Computed properties of AlHfTaO6 (P42nm)

AlHfTaO6 was modelled from ScGeTaO6 (P42nm) by replacing Sc by Al, then replacing Ge by Hf.

How was it computed?
VASP relaxed the cell in r2SCAN, with PBE PAW potentials (O, Al, Hf_pv, Ta_pv), a 520 eV cutoff, Gaussian smearing of 0.02 eV. That geometry also served for G0W0@r2SCAN (VASP). A copy was also relaxed with PBEsol (Quantum ESPRESSO).

Computing times, on virtual CPUs of a shared AMD EPYC server
Method | k-points | One run
r2SCAN (VASP) | 5×5×3 | not given
r2SCAN (GPAW) | 5×5×3 | 9 min on 8 CPUs
PBEsol (Quantum ESPRESSO) | 5×5×3 | not given
mBJ (VASP) | 5×5×3 | not given
TM (VASP) | 5×5×3 | not given
HSE06 (VASP) | 3×3×2 | not given
DD-r2SCANH (VASP) | 3×3×2 | not given
G0W0@r2SCAN (VASP) | 3×3×2 | not given
evGW@r2SCAN (VASP) | 3×3×2 | not given
G0W0+BSE (VASP) | 5×5×3 | not given
One run is the wall time to compute the 18-atom cell from scratch, at fixed geometry with those k-points, plus any analysis of its bands, orbitals and charges, which differs between methods. One run of DD-r2SCANH (VASP) leaves out the run for its permittivity. The time of a method with +BSE in its name includes its semilocal bands and screening, but not the run whose gap it borrows.

The G0W0@r2SCAN gap is rough, as its basis and k-mesh aren't fully converged.

Where are the atoms?
Tetragonal, P42nm (No. 102), with a = 4.653 Å, c = 9.125 Å
O 4c (0.204, 0.204, 0.504), 4c (0.196, 0.196, 0.153), 4c (0.187, 0.187, 0.835)
Al 2a (0, 0, 0.996)
Hf 2a (0, 0, 0.327)
Ta 2a (0, 0, 0.662)

What does the calculation predict?
Property | r2SCAN | G0W0@r2SCAN | PBEsol
Band gap (eV) | 3.34 | 4.63 | 2.82
Formation energy (eV/atom) | −3.430 | n/a | −3.178
Volume per atom (Å³) | 10.98 | n/a | 11.01
Harmonic-mean electron mass (m_e) | 1.085 | n/a | 0.991
Harmonic-mean hole mass (m_e) | 1.89 | n/a | 1.90

In r2SCAN the gap is direct; the valence edge is mainly O p; the conduction edge is mainly Ta d and Hf d. evGW@r2SCAN tends to overestimate gaps. The self-consistent evGW@r2SCAN in the program VASP gives a band gap of 5.20 eV. mBJ in the program VASP disagrees on the harmonic-mean electron mass, giving 1.512 m_e. Excitons were added by the Bethe-Salpeter equation (G0W0+BSE, in VASP), on r2SCAN bands moved rigidly to the gap of G0W0@r2SCAN. In tests, such excitons' binding energies lay 10 to 90% above those of published calculations. The ions are held still. In a polar crystal their screening weakens the real binding, at times severalfold if it is well under 1 eV. The equation's k-mesh and limited bands can put its refractive index 5% off, or 10% near the absorption edge. Too narrow a borrowed gap puts the excitons too low by as much, and an index too high. In G0W0+BSE, the lowest direct exciton's binding energy is 0.67 eV and the mean refractive index at 589 nm is 2.11. The binding energy counts from the smallest direct gap, and that exciton is dark or weak.

What is known of its stability?
At 0 K, the machine-learned potential MACE-MPA-0 finds no imaginary vibration in a supercell of 72 atoms.